Crystal record: K4ZnSb2 (C2221)

This crystal was built from K4ZnBi2 (C2221) by replacing Bi by Sb.

Structure relaxed by r2SCAN in the program VASP. Also run on that structure: PBE (ABINIT). Relaxed separately: PBEsol (GPAW) and the machine-learned potential PET-OMat-S.

Computing times, on virtual CPUs of a shared server
Method | k-points | One run
r2SCAN (VASP) | 5×5×2 | not given
r2SCAN (GPAW) | 5×5×2 | 84 min on 8 CPUs
PBEsol (GPAW) | 5×5×2 | 6.2 min on 8 CPUs
PBE (ABINIT) | 5×5×2 | not given
HSE06@PBE (GPAW) | 3×3×1 | 3.2 min on 6 CPUs
PET-OMat-S | n/a | under 1 s on 1 CPU
One run is the wall time to compute the 14-atom cell from scratch, at fixed geometry with those k-points, plus any analysis of its bands, orbitals and charges, which differs between methods.

The crystal is orthorhombic, C2221 (No. 20), with a = 6.189 Å, b = 10.379 Å, c = 17.094 Å. Its sites are K 8c (0.097, 0.1641, 0.0997), 4a (0.607, 0, 0), 4b (0, 0.4977, 1/4); Zn 4b (0, 0.1668, 3/4); Sb 8c (0.106, 0.8255, 0.1105).

At 0 K, local-orbital WC in the program SIESTA finds a vibration that is very soft or unstable.

Property | r2SCAN | PBEsol | PET-OMat-S | PBE
Band gap (eV) | 1.44 | 1.02 | n/a | 0.99
Formation energy (eV/atom) | −0.563 | −0.402 | −0.429 | n/a
Volume per atom (Å³) | 39.22 | 37.69 | 40.38 | n/a
Harmonic-mean electron mass (m_e) | 0.224 | 0.194 | n/a | n/a
Highest TO phonon at Γ (cm⁻¹) | n/a | n/a | 282 | n/a

In r2SCAN the gap is direct; the valence edge is mainly Sb p; the conduction edge is mainly Sb s and K s.